Relaxed structures: CaFe2Si2

Films of CaFe2Si2 with (101) faces were cut to different thicknesses. Each has the bulk's composition, and bare surfaces. The in-plane lattice was held at the bulk's, and all atoms relaxed.

The (101) surface of CaFe2Si2 (I4/mmm), 3.6 Å film, spin-polarized, relaxed in r2SCAN:
5
Lattice="3.8518 0 0 -1.9259 5.5972 0 0 0 15.6564" pbc="T T F"
Si 0 5.114 6.336
Fe 1.926 4.192 7.079
Ca 0 1.504 7.828
Fe 0 4.413 8.577
Si 1.926 3.491 9.32

The (101) surface of CaFe2Si2 (I4/mmm), 3.6 Å film, spin-polarized, relaxed in PBEsol:
5
Lattice="3.8811 0 0 -1.9405 5.2939 0 0 0 15.6564" pbc="T T F"
Si 0 4.677 6.303
Fe 1.941 3.907 7.115
Ca 0 1.422 7.828
Fe 0 4.231 8.542
Si 1.941 3.461 9.353

The (101) surface of CaFe2Si2 (I4/mmm), 7.2 Å film, spin-polarized, relaxed in r2SCAN:
10
Lattice="3.8518 0 0 -1.9259 5.5972 0 0 0 19.2672" pbc="T T F"
Si 0 5.05 6.481
Fe 1.926 4.355 7.32
Ca 0 1.73 7.495
Fe 0 4.714 8.878
Si 1.926 3.361 9.33
Si 1.926 1.151 9.938
Fe 1.926 5.394 10.389
Ca 0 2.781 11.772
Fe 1.926 0.157 11.947
Si 1.926 5.059 12.786

The (101) surface of CaFe2Si2 (I4/mmm), 7.2 Å film, spin-polarized, relaxed in PBEsol:
10
Lattice="3.8811 0 0 -1.9405 5.2939 0 0 0 19.2672" pbc="T T F"
Si 0 4.613 6.42
Fe 1.941 4.168 7.309
Ca 0 1.637 7.553
Fe 0 4.44 8.743
Si 1.941 3.258 9.327
Si 1.941 1.009 9.941
Fe 1.941 5.121 10.525
Ca 0 2.63 11.714
Fe 1.941 0.099 11.958
Si 1.941 4.948 12.847

The (101) surface of CaFe2Si2 (I4/mmm), 10.8 Å film, spin-polarized, relaxed in r2SCAN:
15
Lattice="3.8518 0 0 -1.9259 5.5972 0 0 0 22.8781" pbc="T T F"
Si 0 5.231 6.455
Fe 1.926 4.489 7.27
Ca 0 1.83 7.528
Fe 0 4.835 8.839
Si 1.926 3.486 9.281
Si 1.926 1.198 10.03
Fe 1.926 5.483 10.564
Ca 0 3.008 11.439
Fe 1.926 0.532 12.314
Si 1.926 4.817 12.848
Si 1.926 2.529 13.597
Fe 0 1.18 14.039
Ca 0 4.185 15.35
Fe 1.926 1.526 15.608
Si 0 0.784 16.423

The (101) surface of CaFe2Si2 (I4/mmm), 10.8 Å film, spin-polarized, relaxed in PBEsol:
15
Lattice="3.8811 0 0 -1.9405 5.2939 0 0 0 22.8781" pbc="T T F"
Si 0 4.602 6.41
Fe 1.941 4.149 7.299
Ca 0 1.612 7.615
Fe 0 4.437 8.727
Si 1.941 3.248 9.314
Si 1.941 0.921 10.139
Fe 1.941 5.13 10.498
Ca 0 2.845 11.439
Fe 1.941 0.56 12.38
Si 1.941 4.768 12.739
Si 1.941 2.441 13.564
Fe 0 1.252 14.151
Ca 0 4.077 15.263
Fe 1.941 1.54 15.579
Si 0 1.088 16.468
